Computed properties of Na2LaSbTe3S (Pm)

Na2LaSbTe3S was built from Na2LaSbTe4 (P2/m) by replacing 25% of the Te by S in an ordered pattern.

How was it computed?
We optimised the atoms and lattice with plane-wave r2SCAN in our DFT code, keeping the symmetry. We then ran PBEsol+SOC (GPAW) on the result. For comparison we relaxed it with the hybrid HSE06 (our DFT code) and PBEsol (our DFT code).

Computing times, on virtual CPUs of a shared AMD EPYC server
Method | k-points | One run
r2SCAN (our DFT code) | 3×6×3 | 80 s on 1 CPU
PBEsol (our DFT code) | 3×6×3 | 49 s on 1 CPU
PBEsol+SOC (GPAW) | 3×6×3 | not given
r2SCAN+D3(BJ)-ATM (our DFT code) | 3×6×3 | 42 s on 1 CPU
HSE06 (our DFT code) | 2×4×2 | 80 s on 1 CPU
One run is the wall time to compute the 8-atom cell from scratch, at fixed geometry with those k-points, plus any analysis of its bands, orbitals and charges, which differs between methods. Semilocal runs correct the energies, forces and stresses of HSE06 (our DFT code) for a coarse k-mesh, and a single run's time leaves them out.

The formation energy's elemental references include the S8 molecule. The HSE06 k-mesh is coarse, which can put its gap about 0.05 eV off.

Where are the atoms?
The crystal is monoclinic (Pm). Its primitive cell in extended XYZ format, in Å:
8
Lattice="7.7991 0 -0.0905 0 4.3836 0 -2.6753 0 7.4104" pbc="T T T"
Na -2.387 0 7.263
Na 1.047 2.192 7.183
Sb 2.715 0 3.58
S -0.193 0 5.432
Te 5.037 0 1.916
Te 1.291 2.192 1.923
Te 3.743 2.192 5.497
La -1.232 2.192 3.986

La has 2 S at 2.82 and 4 Te at 3.25 to 3.33 Å; Sb has 5 Te at 2.86 to 3.09 Å.

What does the calculation predict?
Property | Method and value
Band gap (eV) | r2SCAN gives 1.38, HSE06 gives 1.62, PBEsol gives 1.11, PBEsol+SOC gives 0.98
Formation energy (eV/atom) | r2SCAN gives −1.182, HSE06 gives −1.131, PBEsol gives −0.983
Volume per atom (Å³) | r2SCAN gives 31.54, HSE06 gives 31.43, PBEsol gives 30.27
Mean static permittivity | PBEsol gives 26.3
Bulk modulus (GPa) | r2SCAN gives 28, HSE06 gives 27, PBEsol gives 29
Harmonic-mean hole mass (m_e) | r2SCAN gives 0.49, PBEsol gives 0.46
Long-wavelength refractive index | PBEsol gives 3.11

In r2SCAN the gap is indirect; the valence edge is mainly Te p.

What is known of its stability?
At 0 K, PBEsol finds no imaginary vibration at the zone centre.